Crystal record: InAl2S3 (C2/m)

InAl2S3 was modelled from GaAl2Te3 (C2/m) by replacing Ga by In, then replacing Te by S.

How was it computed?
Our DFT code relaxed the cell in r2SCAN+D3(BJ), with our DFT code's soft PAW datasets, plane waves to 500 eV, Gaussian smearing of 0.02 eV. A copy was also relaxed with the hybrid HSE06+D3(BJ) (our DFT code) and rVV10 (our DFT code).

Computing times, on virtual CPUs of a shared AMD EPYC server
Method | k-points | One run
r2SCAN+D3(BJ) (our DFT code) | 6×6×2 | 51 s on 1 CPU
rVV10 (our DFT code) | 6×6×2 | 31 s on 1 CPU
r2SCAN+D4 (VASP) | 6×6×2 | not given
MGGAC (VASP) | 6×6×2 | not given
DD-r2SCANH (our DFT code) | 3×3×1 | 54 s on 1 CPU
HSE06+D3(BJ) (our DFT code) | 5×5×2 | 58 s on 2 CPUs
One run is the wall time to compute the 12-atom cell from scratch, at fixed geometry with those k-points, plus any analysis of its bands, orbitals and charges, which differs between methods. One run of DD-r2SCANH (our DFT code) leaves out the run for its permittivity. Semilocal runs correct the energies, forces and stresses of HSE06+D3(BJ) (our DFT code) for a coarse k-mesh, and a single run's time leaves them out.

The formation energy's elemental references include the S8 molecule. HSE06+D3(BJ) (our DFT code): In tests on layered crystals, this functional made a layer's own lattice about 1% too small, and put the layers about 3% too close. The HSE06+D3(BJ) k-mesh is coarse, which can put its gap about 0.05 eV off.

Where are the atoms?
The crystal is monoclinic (C2/m). Its primitive cell in extended XYZ format, in Å:
12
Lattice="0 -3.6239 0 -8.4445 1.812 -0.314 2.4584 0 -9.1693" pbc="T T T"
Al -4.98 -1.812 -5.437
Al -1.007 0 -4.046
Al -0.976 -1.812 -0.834
Al -5.011 0 -8.649
In -2.531 -1.812 -6.418
In -3.456 0 -3.065
S -3.584 -1.812 -8.814
S -2.402 0 -0.669
S -5.23 -1.812 -3.193
S -0.757 0 -6.291
S -0.022 -1.812 -3.04
S -5.964 0 -6.443

What does the calculation predict?
Property | r2SCAN+D3(BJ) | HSE06+D3(BJ) | rVV10
Band gap (eV) | 1.93 | 2.17 | 1.46
Formation energy (eV/atom) | −0.921 | −0.895 | −0.851
Volume per atom (Å³) | 23.62 | 22.46 | 24.12
Bulk modulus (GPa) | n/a | 33 | 28
Harmonic-mean electron mass (m_e) | 0.651 | 0.557 | 0.362
Harmonic-mean hole mass (m_e) | 1.28 | 1.20 | 1.29

In r2SCAN+D3(BJ) the gap is indirect; the conduction edge is mainly In p, Al p and S p. The hybrid DD-r2SCANH in our DFT code disagrees on the band gap, giving 2.80 eV.

What is known of its stability?
At 0 K, r2SCAN+D3(BJ) finds no imaginary vibration at the zone centre.